Relaxed structures: La6MoO12

Biaxial strain was applied to La6MoO12 in the (10-10) plane. Positive strain is tensile. Indices refer to the conventional cell of the ordered crystal (R-3). The atoms and the rest of the lattice relaxed, so that the only stress is the imposed one.

La6MoO12 (R-3), -0.75% biaxial strain in the (10-10) plane, relaxed in r2SCAN:
{"group": "P-1", "cell": {"a": 6.772, "b": 6.773, "c": 6.83, "alpha": 98.84, "beta": 98.83, "gamma": 97.93}, "sites": [["La", "2i", 0.1425, 0.3033, 0.6079], ["La", "2i", 0.3021, 0.6082, 0.1424], ["La", "2i", 0.3933, 0.8564, 0.6966], ["Mo", "1a", 0, 0, 0], ["O", "2i", 0.0284, 0.933, 0.7188], ["O", "2i", 0.0646, 0.2819, 0.9716], ["O", "2i", 0.1779, 0.5918, 0.441], ["O", "2i", 0.2826, 0.9713, 0.0663], ["O", "2i", 0.4044, 0.5588, 0.8246], ["O", "2i", 0.4422, 0.1766, 0.5945]]}

La6MoO12 (R-3), -0.75% biaxial strain in the (10-10) plane, relaxed in PBEsol:
{"group": "P-1", "cell": {"a": 6.715, "b": 6.716, "c": 6.772, "alpha": 98.8, "beta": 98.79, "gamma": 97.89}, "sites": [["La", "2i", 0.1425, 0.3032, 0.6087], ["La", "2i", 0.302, 0.609, 0.1424], ["La", "2i", 0.3925, 0.8564, 0.6966], ["Mo", "1a", 0, 0, 0], ["O", "2i", 0.0296, 0.9326, 0.7171], ["O", "2i", 0.0649, 0.2836, 0.9703], ["O", "2i", 0.178, 0.5915, 0.4422], ["O", "2i", 0.2844, 0.9699, 0.0665], ["O", "2i", 0.4046, 0.5576, 0.8244], ["O", "2i", 0.4435, 0.1768, 0.5942]]}

La6MoO12 (R-3), +0.75% biaxial strain in the (10-10) plane, relaxed in r2SCAN:
{"group": "P-1", "cell": {"a": 6.78, "b": 6.836, "c": 6.837, "alpha": 98.66, "beta": 97.79, "gamma": 97.78}, "sites": [["La", "2i", 0.1437, 0.3048, 0.6077], ["La", "2i", 0.3032, 0.6094, 0.1425], ["La", "2i", 0.3918, 0.8566, 0.6968], ["Mo", "1a", 0, 0, 0], ["O", "2i", 0.0297, 0.9326, 0.7191], ["O", "2i", 0.0651, 0.2802, 0.9702], ["O", "2i", 0.1782, 0.594, 0.4426], ["O", "2i", 0.2818, 0.9703, 0.0645], ["O", "2i", 0.4048, 0.5583, 0.823], ["O", "2i", 0.443, 0.1758, 0.5977]]}

La6MoO12 (R-3), +0.75% biaxial strain in the (10-10) plane, relaxed in PBEsol:
{"group": "P-1", "cell": {"a": 6.722, "b": 6.778, "c": 6.779, "alpha": 98.62, "beta": 97.75, "gamma": 97.73}, "sites": [["La", "2i", 0.1437, 0.3047, 0.6086], ["La", "2i", 0.3031, 0.6102, 0.1425], ["La", "2i", 0.391, 0.8566, 0.6968], ["Mo", "1a", 0, 0, 0], ["O", "2i", 0.0309, 0.9323, 0.7173], ["O", "2i", 0.0654, 0.2819, 0.9689], ["O", "2i", 0.1783, 0.5939, 0.4439], ["O", "2i", 0.2836, 0.9689, 0.0647], ["O", "2i", 0.405, 0.5571, 0.8229], ["O", "2i", 0.4443, 0.176, 0.5976]]}

La6MoO12 (R-3), +1.5% biaxial strain in the (10-10) plane, relaxed in r2SCAN:
{"group": "P-1", "cell": {"a": 6.756, "b": 6.868, "c": 6.872, "alpha": 99.0, "beta": 97.3, "gamma": 97.25}, "sites": [["La", "2i", 0.1446, 0.3066, 0.6074], ["La", "2i", 0.3031, 0.6111, 0.142], ["La", "2i", 0.3915, 0.8562, 0.6969], ["Mo", "1a", 0, 0, 0], ["O", "2i", 0.0301, 0.9306, 0.7198], ["O", "2i", 0.0641, 0.2788, 0.969], ["O", "2i", 0.1795, 0.5932, 0.443], ["O", "2i", 0.2823, 0.9697, 0.063], ["O", "2i", 0.4044, 0.5587, 0.8229], ["O", "2i", 0.4439, 0.1748, 0.6004]]}

La6MoO12 (R-3), +1.5% biaxial strain in the (10-10) plane, relaxed in PBEsol:
{"group": "P-1", "cell": {"a": 6.699, "b": 6.81, "c": 6.813, "alpha": 98.97, "beta": 97.25, "gamma": 97.2}, "sites": [["La", "2i", 0.1446, 0.3066, 0.6084], ["La", "2i", 0.3031, 0.612, 0.1421], ["La", "2i", 0.3906, 0.8562, 0.6969], ["Mo", "1a", 0, 0, 0], ["O", "2i", 0.0312, 0.9303, 0.718], ["O", "2i", 0.0645, 0.2805, 0.9678], ["O", "2i", 0.1797, 0.5931, 0.4444], ["O", "2i", 0.2841, 0.9683, 0.0632], ["O", "2i", 0.4045, 0.5575, 0.8228], ["O", "2i", 0.4453, 0.175, 0.6004]]}

La6MoO12 (R-3), +1.5% biaxial strain in the (10-10) plane, other dimensions held, relaxed in r2SCAN:
{"group": "P-1", "cell": {"a": 6.828, "b": 6.887, "c": 6.887, "alpha": 98.68, "beta": 97.77, "gamma": 97.77}, "sites": [["La", "2i", 0.1441, 0.6076, 0.306], ["La", "2i", 0.304, 0.1426, 0.6097], ["La", "2i", 0.3914, 0.6962, 0.8567], ["Mo", "1a", 0, 0, 0], ["O", "2i", 0.0303, 0.7207, 0.9311], ["O", "2i", 0.0657, 0.9689, 0.2785], ["O", "2i", 0.1779, 0.4419, 0.5953], ["O", "2i", 0.2804, 0.0652, 0.9697], ["O", "2i", 0.4038, 0.8232, 0.5592], ["O", "2i", 0.4423, 0.5988, 0.1757]]}

La6MoO12 (R-3), +1.5% biaxial strain in the (10-10) plane, other dimensions held, relaxed in PBEsol:
{"group": "P-1", "cell": {"a": 6.771, "b": 6.829, "c": 6.829, "alpha": 98.64, "beta": 97.72, "gamma": 97.72}, "sites": [["La", "2i", 0.1442, 0.6086, 0.3061], ["La", "2i", 0.304, 0.1426, 0.6106], ["La", "2i", 0.3905, 0.6961, 0.8566], ["Mo", "1a", 0, 0, 0], ["O", "2i", 0.0315, 0.719, 0.9307], ["O", "2i", 0.0661, 0.9676, 0.2802], ["O", "2i", 0.1781, 0.4431, 0.5951], ["O", "2i", 0.2821, 0.0655, 0.9684], ["O", "2i", 0.404, 0.823, 0.5579], ["O", "2i", 0.4436, 0.5986, 0.1758]]}
